Relaxed structures from a DFT study of Au on Si's site in Si (Fd-3m)

They can include metastable forms, forms that only their symmetry keeps from distorting, and reference structures, such as a clean host or a free molecule. Many lattices were held, and may come from another functional.

A supercell with the defect (1 Au and 63 Si atoms, charge -1), relaxed in r2SCAN:
64
Lattice="0 0 10.8796 0 -10.8796 0 10.8796 0 0" pbc="T T T"
Au 0.68 -10.2 0.681
Si 6.12 -10.199 0.681
Si 3.387 -7.521 0.657
Si 8.853 -7.521 0.706
Si 0.68 -4.759 0.681
Si 6.12 -4.759 0.681
Si 3.387 -1.997 0.706
Si 8.853 -1.997 0.657
Si 4.766 -8.836 2.045
Si 2.024 -6.158 2.025
Si 7.492 -6.116 2.033
Si 4.748 -3.403 2.033
Si 10.216 -3.36 2.025
Si 7.475 -0.682 2.045
Si 10.137 -8.92 2.104
Si 2.104 -0.599 2.104
Si 0.656 -7.521 3.388
Si 6.126 -7.468 3.398
Si 3.381 -4.774 3.382
Si 8.859 -4.744 3.382
Si 0.705 -1.997 3.388
Si 6.114 -2.05 3.398
Si 3.456 -10.197 3.457
Si 8.784 -10.201 3.457
Si 10.208 -6.116 4.749
Si 2.032 -3.403 4.749
Si 2.044 -8.836 4.767
Si 7.455 -8.831 4.787
Si 4.753 -6.113 4.755
Si 7.487 -3.405 4.754
Si 4.786 -0.687 4.787
Si 10.196 -0.682 4.767
Si 0.68 -10.199 6.121
Si 6.12 -10.199 6.121
Si 3.397 -7.468 6.127
Si 8.843 -7.468 6.116
Si 0.68 -4.759 6.121
Si 6.12 -4.759 6.121
Si 8.843 -2.05 6.127
Si 3.397 -2.05 6.116
Si 4.786 -8.831 7.456
Si 10.196 -8.836 7.476
Si 2.032 -6.116 7.493
Si 7.487 -6.113 7.488
Si 4.753 -3.405 7.488
Si 10.208 -3.403 7.493
Si 2.044 -0.682 7.476
Si 7.455 -0.687 7.456
Si 3.456 -10.201 8.785
Si 8.784 -10.197 8.785
Si 6.115 -7.468 8.844
Si 6.126 -2.05 8.844
Si 0.705 -7.521 8.855
Si 8.859 -4.774 8.86
Si 3.381 -4.744 8.86
Si 0.656 -1.997 8.854
Si 2.103 -8.92 10.138
Si 10.136 -0.599 10.138
Si 7.475 -8.836 10.197
Si 10.217 -6.158 10.218
Si 4.748 -6.116 10.209
Si 2.024 -3.36 10.218
Si 7.492 -3.403 10.209
Si 4.766 -0.682 10.197

A supercell with the defect (1 Au and 215 Si atoms, charge -1), relaxed in r2SCAN:
216
Lattice="0 0 16.3194 0 -16.3194 0 16.3194 0 0" pbc="T T T"
Si 14.307 -1.965 0.648
Au 0.653 -15.647 0.707
Si 6.128 -15.641 0.68
Si 11.554 -15.638 0.679
Si 3.373 -13 0.665
Si 14.276 -12.964 0.718
Si 8.841 -12.915 0.68
Si 0.679 -10.23 0.681
Si 6.108 -10.211 0.679
Si 11.559 -10.195 0.686
Si 3.391 -7.48 0.68
Si 8.839 -7.48 0.682
Si 14.289 -7.479 0.679
Si 6.12 -4.762 0.684
Si 11.571 -4.751 0.675
Si 0.683 -4.73 0.677
Si 3.403 -1.992 0.708
Si 8.841 -2.045 0.679
Si 10.198 -14.276 2.041
Si 2.019 -11.62 2.032
Si 7.484 -11.551 2.042
Si 12.915 -11.566 2.034
Si 4.745 -8.851 2.039
Si 15.643 -8.852 2.036
Si 10.204 -8.829 2.039
Si 2.035 -6.107 2.035
Si 7.475 -6.126 2.038
Si 12.936 -6.105 2.036
Si 4.763 -3.391 2.032
Si 10.2 -3.405 2.04
Si 15.659 -3.333 2.02
Si 7.484 -0.683 2.042
Si 12.917 -0.669 2.045
Si 4.776 -14.285 2.055
Si 15.56 -14.35 2.12
Si 2.147 -0.567 2.093
Si 8.842 -15.639 3.4
Si 0.642 -12.964 3.403
Si 6.13 -12.914 3.4
Si 11.554 -12.916 3.405
Si 3.381 -10.232 3.382
Si 8.842 -10.188 3.399
Si 14.282 -10.212 3.398
Si 0.681 -7.48 3.39
Si 6.109 -7.485 3.395
Si 11.572 -7.471 3.395
Si 8.84 -4.768 3.398
Si 3.398 -4.746 3.393
Si 14.301 -4.723 3.378
Si 0.712 -1.964 3.373
Si 6.126 -2.042 3.404
Si 11.559 -2.04 3.395
Si 3.482 -15.636 3.485
Si 14.206 -15.63 3.474
Si 2.036 -8.851 4.747
Si 15.643 -6.105 4.744
Si 2.036 -3.372 4.745
Si 2.044 -14.278 4.769
Si 7.486 -14.276 4.764
Si 12.869 -14.273 4.81
Si 4.756 -11.562 4.758
Si 10.197 -11.551 4.76
Si 15.645 -11.565 4.765
Si 7.475 -8.835 4.759
Si 12.927 -8.839 4.753
Si 4.752 -6.116 4.752
Si 10.204 -6.121 4.758
Si 7.483 -3.405 4.758
Si 12.925 -3.394 4.755
Si 4.813 -0.685 4.814
Si 10.199 -0.68 4.762
Si 15.634 -0.669 4.763
Si 0.681 -15.638 6.125
Si 11.53 -15.639 6.149
Si 3.397 -12.915 6.126
Si 8.841 -12.914 6.121
Si 14.274 -12.916 6.126
Si 0.674 -10.196 6.121
Si 6.116 -10.199 6.117
Si 11.563 -10.194 6.116
Si 3.396 -7.486 6.107
Si 8.84 -7.479 6.119
Si 14.285 -7.471 6.108
Si 0.685 -4.751 6.109
Si 6.118 -4.764 6.115
Si 11.565 -4.759 6.114
Si 3.406 -2.041 6.126
Si 8.841 -2.044 6.118
Si 14.285 -2.039 6.12
Si 6.152 -15.634 6.15
Si 4.761 -14.277 7.484
Si 10.185 -14.275 7.494
Si 15.638 -14.276 7.482
Si 7.476 -11.557 7.479
Si 12.92 -11.551 7.483
Si 2.039 -11.55 7.482
Si 4.757 -8.837 7.477
Si 10.2 -8.839 7.48
Si 15.641 -8.83 7.476
Si 2.039 -6.124 7.47
Si 7.479 -6.12 7.479
Si 12.921 -6.121 7.475
Si 4.759 -3.409 7.482
Si 10.202 -3.402 7.477
Si 15.639 -3.405 7.479
Si 2.04 -0.681 7.482
Si 7.494 -0.683 7.493
Si 12.918 -0.68 7.48
Si 3.401 -15.64 8.839
Si 8.838 -15.638 8.842
Si 14.279 -15.639 8.838
Si 0.68 -12.915 8.839
Si 6.118 -12.917 8.842
Si 11.558 -12.914 8.838
Si 3.398 -10.192 8.843
Si 8.839 -10.2 8.84
Si 14.28 -10.188 8.837
Si 0.678 -7.48 8.841
Si 6.119 -7.481 8.84
Si 11.561 -7.479 8.839
Si 3.4 -4.772 8.837
Si 8.84 -4.76 8.839
Si 14.282 -4.768 8.839
Si 0.681 -2.045 8.838
Si 6.121 -2.045 8.837
Si 11.561 -2.044 8.838
Si 2.039 -14.278 10.196
Si 7.489 -14.277 10.191
Si 12.916 -14.277 10.194
Si 4.756 -11.554 10.201
Si 10.2 -11.557 10.204
Si 15.638 -11.551 10.195
Si 2.038 -8.838 10.21
Si 7.478 -8.84 10.201
Si 12.921 -8.835 10.204
Si 4.757 -6.126 10.205
Si 10.2 -6.12 10.2
Si 15.641 -6.126 10.204
Si 2.04 -3.411 10.194
Si 7.477 -3.403 10.202
Si 12.921 -3.405 10.196
Si 4.763 -0.683 10.194
Si 10.187 -0.683 10.185
Si 15.638 -0.683 10.195
Si 6.145 -15.646 11.534
Si 11.529 -15.635 11.528
Si 14.279 -12.914 11.55
Si 3.401 -2.049 11.547
Si 0.68 -15.641 11.551
Si 3.402 -12.923 11.558
Si 8.837 -12.917 11.561
Si 0.681 -10.211 11.571
Si 6.116 -10.198 11.564
Si 11.562 -10.198 11.564
Si 3.395 -7.478 11.574
Si 8.84 -7.481 11.56
Si 14.284 -7.485 11.57
Si 0.676 -4.762 11.559
Si 6.117 -4.763 11.562
Si 11.564 -4.764 11.561
Si 8.842 -2.045 11.558
Si 14.275 -2.043 11.553
Si 4.804 -14.279 12.875
Si 10.196 -14.277 12.918
Si 15.625 -14.285 12.904
Si 2.031 -11.59 12.937
Si 7.479 -11.554 12.923
Si 12.921 -11.562 12.923
Si 15.641 -8.851 12.935
Si 4.749 -8.849 12.93
Si 10.202 -8.836 12.922
Si 2.037 -6.109 12.933
Si 7.474 -6.126 12.922
Si 12.927 -6.116 12.927
Si 4.758 -3.399 12.922
Si 10.197 -3.409 12.92
Si 15.647 -3.391 12.916
Si 2.047 -0.687 12.9
Si 7.485 -0.683 12.916
Si 12.865 -0.685 12.867
Si 3.475 -15.664 14.204
Si 14.194 -15.636 14.198
Si 8.84 -15.64 14.278
Si 0.695 -13 14.306
Si 6.122 -12.923 14.277
Si 11.554 -12.915 14.282
Si 3.39 -10.22 14.289
Si 8.837 -10.192 14.281
Si 14.297 -10.232 14.298
Si 0.68 -7.48 14.288
Si 6.105 -7.478 14.284
Si 11.572 -7.486 14.283
Si 8.842 -4.772 14.279
Si 3.382 -4.729 14.298
Si 14.286 -4.745 14.282
Si 0.651 -1.992 14.276
Si 6.133 -2.049 14.278
Si 11.553 -2.041 14.273
Si 15.586 -0.567 15.533
Si 2.106 -14.425 15.573
Si 7.483 -14.278 15.64
Si 12.911 -14.278 15.635
Si 4.742 -11.59 15.649
Si 10.197 -11.55 15.641
Si 2.033 -8.852 15.647
Si 12.932 -8.851 15.644
Si 7.469 -8.838 15.641
Si 4.746 -6.109 15.643
Si 10.209 -6.123 15.64
Si 15.645 -6.107 15.645
Si 7.485 -3.411 15.64
Si 12.934 -3.373 15.643
Si 4.78 -0.687 15.633
Si 10.197 -0.681 15.639
Si 15.647 -11.621 15.661
Si 2.027 -3.338 15.652

A supercell with the defect (1 Au and 63 Si atoms, charge -1), relaxed in HSE06 with r2SCAN's correction to the forces for the k-mesh:
64
Lattice="0 0 10.8634 0 -10.8634 0 10.8634 0 0" pbc="T T T"
Au 0.683 -10.184 0.676
Si 6.112 -10.186 0.678
Si 3.381 -7.515 0.651
Si 8.842 -7.516 0.705
Si 0.68 -4.754 0.678
Si 6.111 -4.754 0.676
Si 3.381 -1.992 0.704
Si 8.843 -1.992 0.651
Si 4.759 -8.82 2.041
Si 2.017 -6.153 2.02
Si 7.481 -6.105 2.03
Si 4.737 -3.398 2.029
Si 10.202 -3.351 2.02
Si 7.46 -0.684 2.043
Si 10.11 -8.918 2.111
Si 2.105 -0.587 2.11
Si 0.653 -7.516 3.379
Si 6.118 -7.456 3.391
Si 3.375 -4.772 3.373
Si 8.848 -4.735 3.373
Si 6.105 -2.052 3.39
Si 0.707 -1.992 3.379
Si 3.459 -10.175 3.456
Si 8.762 -10.195 3.459
Si 4.744 -6.103 4.747
Si 10.191 -6.105 4.74
Si 2.027 -3.399 4.739
Si 7.473 -3.401 4.748
Si 2.039 -8.821 4.761
Si 7.439 -8.816 4.782
Si 4.778 -0.688 4.78
Si 10.179 -0.684 4.761
Si 0.68 -10.186 6.109
Si 6.111 -10.188 6.11
Si 3.392 -7.456 6.116
Si 8.831 -7.456 6.104
Si 0.682 -4.754 6.11
Si 6.111 -4.754 6.11
Si 3.392 -2.051 6.102
Si 8.831 -2.051 6.116
Si 4.78 -8.814 7.441
Si 7.442 -0.688 7.443
Si 10.18 -8.82 7.462
Si 2.027 -6.106 7.485
Si 7.474 -6.103 7.477
Si 4.745 -3.399 7.476
Si 10.192 -3.397 7.484
Si 2.04 -0.683 7.461
Si 3.462 -10.195 8.759
Si 8.766 -10.175 8.762
Si 0.707 -7.515 8.84
Si 6.105 -7.456 8.83
Si 8.849 -4.771 8.846
Si 3.376 -4.736 8.845
Si 6.12 -2.051 8.829
Si 0.654 -1.991 8.841
Si 2.111 -8.916 10.111
Si 10.111 -0.586 10.117
Si 7.46 -8.821 10.182
Si 10.202 -6.153 10.204
Si 4.736 -6.106 10.194
Si 2.018 -3.352 10.203
Si 7.482 -3.398 10.194
Si 4.76 -0.683 10.181

A supercell with the defect (1 Au and 63 Si atoms, charge -1), relaxed in PBEsol with r2SCAN's correction to the forces for the k-mesh:
64
Lattice="0 0 10.8716 0 -10.8716 0 10.8716 0 0" pbc="T T T"
Au 0.745 -10.077 0.616
Si 3.439 -7.395 0.616
Si 6.11 -10.2 0.683
Si 8.849 -7.489 0.706
Si 0.677 -4.768 0.682
Si 6.128 -4.747 0.681
Si 8.805 -2.09 0.712
Si 3.38 -2.049 0.659
Si 4.713 -8.821 1.994
Si 2.036 -6.135 2.03
Si 7.455 -6.133 2.042
Si 4.748 -3.397 2.033
Si 1.885 -0.808 1.969
Si 10.16 -8.874 2.07
Si 10.162 -3.453 2.069
Si 7.465 -0.68 2.055
Si 3.285 -10.196 3.272
Si 8.807 -10.179 3.423
Si 0.653 -7.49 3.381
Si 6.093 -7.502 3.391
Si 3.381 -4.754 3.389
Si 8.809 -4.801 3.421
Si 0.647 -2.09 3.426
Si 6.098 -2.04 3.397
Si 2.018 -8.845 4.736
Si 4.748 -6.115 4.742
Si 4.709 -0.66 4.71
Si 7.455 -8.843 4.775
Si 10.188 -6.134 4.775
Si 2.034 -3.402 4.776
Si 7.465 -3.4 4.766
Si 10.175 -0.68 4.764
Si 0.676 -10.2 6.121
Si 6.116 -10.197 6.114
Si 3.403 -7.487 6.088
Si 8.839 -7.502 6.137
Si 6.112 -4.763 6.118
Si 0.677 -4.747 6.103
Si 3.378 -2.005 6.112
Si 8.834 -2.04 6.132
Si 4.781 -8.833 7.449
Si 2.055 -6.079 7.422
Si 10.236 -8.821 7.517
Si 7.489 -6.114 7.482
Si 4.774 -3.35 7.456
Si 10.198 -3.396 7.483
Si 7.521 -0.66 7.522
Si 2.045 -0.645 7.511
Si 3.407 -10.108 8.823
Si 6.143 -7.487 8.828
Si 0.743 -7.395 8.791
Si 3.439 -4.751 8.791
Si 8.842 -4.753 8.849
Si 8.958 -10.196 8.946
Si 0.7 -2.049 8.851
Si 6.118 -2.005 8.852
Si 2.089 -8.712 10.142
Si 7.494 -8.844 10.213
Si 4.808 -6.079 10.175
Si 10.2 -6.134 10.194
Si 2.055 -3.439 10.175
Si 7.455 -3.402 10.196
Si 4.72 -0.645 10.185
Si 10.262 -0.807 10.347

A supercell with the defect (1 Au and 63 Si atoms, charge -1), relaxed in PBEsol with r2SCAN's correction to the forces for the k-mesh:
64
Lattice="0 0 10.8716 0 -10.8716 0 10.8716 0 0" pbc="T T T"
Au 0.68 -10.193 0.679
Si 6.116 -10.193 0.679
Si 3.383 -7.518 0.653
Si 8.849 -7.518 0.704
Si 0.68 -4.757 0.679
Si 6.116 -4.757 0.679
Si 3.383 -1.996 0.704
Si 8.849 -1.996 0.653
Si 4.759 -8.83 2.043
Si 2.021 -6.154 2.022
Si 7.487 -6.111 2.03
Si 4.742 -3.4 2.03
Si 10.208 -3.356 2.022
Si 7.47 -0.681 2.043
Si 10.134 -8.914 2.097
Si 2.095 -0.596 2.097
Si 0.655 -7.518 3.381
Si 6.121 -7.463 3.392
Si 3.378 -4.772 3.376
Si 8.855 -4.742 3.376
Si 6.111 -2.051 3.392
Si 0.706 -1.996 3.381
Si 3.454 -10.193 3.452
Si 8.778 -10.193 3.452
Si 4.748 -6.107 4.749
Si 10.2 -6.111 4.744
Si 2.029 -3.4 4.744
Si 7.481 -3.403 4.749
Si 2.041 -8.83 4.761
Si 7.447 -8.821 4.783
Si 4.782 -0.69 4.783
Si 10.187 -0.681 4.761
Si 0.68 -10.193 6.114
Si 6.116 -10.193 6.114
Si 3.394 -7.463 6.12
Si 8.839 -7.463 6.109
Si 0.68 -4.757 6.114
Si 6.116 -4.757 6.114
Si 3.394 -2.051 6.109
Si 8.839 -2.051 6.12
Si 4.782 -8.821 7.449
Si 7.447 -0.69 7.449
Si 10.187 -8.83 7.471
Si 2.029 -6.111 7.489
Si 7.481 -6.107 7.483
Si 4.748 -3.403 7.483
Si 10.2 -3.4 7.489
Si 2.041 -0.681 7.471
Si 3.454 -10.193 8.776
Si 8.778 -10.193 8.776
Si 0.706 -7.518 8.848
Si 6.111 -7.463 8.837
Si 6.121 -2.051 8.837
Si 0.655 -1.996 8.848
Si 8.855 -4.772 8.853
Si 3.378 -4.742 8.853
Si 2.095 -8.914 10.135
Si 10.134 -0.596 10.135
Si 7.47 -8.83 10.189
Si 10.208 -6.154 10.21
Si 4.742 -6.111 10.202
Si 2.021 -3.356 10.21
Si 7.487 -3.4 10.202
Si 4.759 -0.681 10.189
